Relaxed structures: Cd3MnAs2I2

In Cd3MnAs2I2, the spins of the Mn atoms were started parallel, alternating in sign from one plane of Mn to the next, or absent. Indices refer to the conventional cell of the ordered crystal (P3m1). The atoms, the lattice and the sizes of the moments relaxed in each state.

Cd3MnAs2I2 (P3m1), spins ferromagnetic, relaxed in PBEsol (VASP):
{"group": "P3m1", "cell": {"a": 4.461, "c": 14.818}, "sites": [["As", "1a", 0, 0, 0.059], ["As", "1a", 0, 0, 0.5436], ["Cd", "1a", 0, 0, 0.715], ["Cd", "1b", "1/3", "2/3", 0.0489], ["Cd", "1b", "1/3", "2/3", 0.5374], ["I", "1b", "1/3", "2/3", 0.3057], ["I", "1b", "1/3", "2/3", 0.8178], ["Mn", "1a", 0, 0, 0.2208]]}

Cd3MnAs2I2 (P3m1), spins alternating (0001) planes, relaxed in PBEsol (VASP):
{"group": "P3m1", "cell": {"a": 4.461, "c": 14.816}, "sites": [["As", "1a", 0, 0, 0.4563], ["As", "1a", 0, 0, 0.9409], ["Cd", "1a", 0, 0, 0.2849], ["Cd", "1b", "1/3", "2/3", 0.4629], ["Cd", "1b", "1/3", "2/3", 0.9516], ["I", "1b", "1/3", "2/3", 0.182], ["I", "1b", "1/3", "2/3", 0.6942], ["Mn", "1a", 0, 0, 0.7791]]}

Cd3MnAs2I2 (started in P3m1), spins alternating (10-10) planes, relaxed in PBEsol (VASP):
{"group": "Cm", "cell": {"a": 7.687, "b": 4.476, "c": 14.809, "beta": 90.29}, "sites": [["As", "2a", 0.497, 0.5, 0.5429], ["As", "2a", 0.4983, 0.5, 0.0614], ["Cd", "2a", 0.0004, 0, 0.7144], ["Cd", "2a", 0.3317, 0, 0.5361], ["Cd", "2a", 0.3333, 0, 0.0482], ["I", "2a", 0.3341, 0, 0.3049], ["I", "2a", 0.3354, 0, 0.8173], ["Mn", "2a", 0.003, 0, 0.2229]]}

Cd3MnAs2I2 (P3m1), no spin, relaxed in PBEsol (VASP):
{"group": "P3m1", "cell": {"a": 4.37, "c": 14.332}, "sites": [["As", "1a", 0, 0, 0.0909], ["As", "1a", 0, 0, 0.531], ["Cd", "1a", 0, 0, 0.7075], ["Cd", "1b", "1/3", "2/3", 0.0453], ["Cd", "1b", "1/3", "2/3", 0.5162], ["I", "1b", "1/3", "2/3", 0.2886], ["I", "1b", "1/3", "2/3", 0.8198], ["Mn", "1a", 0, 0, 0.2486]]}
